Crystal record: Ba5YN6 (C2/m)

This crystal was derived from Ba5YO6 (C2/m) by replacing O by N.

How was it computed?
The geometry is from PBEsol (Quantum ESPRESSO, 40 Ry cutoff) under symmetry constraints. Values from the machine-learned potential MACE-MPA-0 follow a separate relaxation.

Computing times, on virtual CPUs of a shared AMD EPYC server
Method | k-points | One run
PBEsol (Quantum ESPRESSO) | 6×6×5 | 5 min on 8 CPUs
r2SCAN (VASP) | 6×6×5 | not given
v2-sregTM (VASP) | 6×6×5 | not given
MACE-MPA-0 | n/a | under 1 s on 1 CPU
One run is the wall time to compute the 12-atom cell from scratch, at fixed geometry with those k-points, plus any analysis of its bands, orbitals and charges, which differs between methods.

The density of states is a broadened average over interpolated bands, and can be 20% or more from the value at the Fermi level itself.

Where are the atoms?
The crystal is monoclinic (C2/m). Its primitive cell in POSCAR format:
Ba5YN6
1.0
3.3726 -5.7058 -0.0857
3.3726 5.7058 -0.0857
-2.3874 0 6.3336
N Y Ba
6 1 5
Direct
0.2795 0.2795 0.7142
0.7205 0.7205 0.2858
0.8771 0.5796 0.7357
0.1229 0.4204 0.2643
0.4204 0.1229 0.2643
0.5796 0.8771 0.7357
0.5 0.5 0.5
0 0 0
0.664 0.336 0
0.336 0.664 0
0.8326 0.1674 0.5
0.1674 0.8326 0.5

What does the calculation predict?
Method | Formation energy (eV/atom) | Volume per atom (Å³) | Bulk modulus (GPa) | Density of states within 0.4 eV of E_F (states/eV per atom)
PBEsol | −0.303 | 20.12 | n/a | 1.17
MACE-MPA-0 | −0.211 | 21.70 | 52 | n/a

It has no band gap in PBEsol, and the states at the Fermi level are mainly N p.

What is known of its stability?
At 0 K, MACE-MPA-0 finds no imaginary vibration at the zone centre.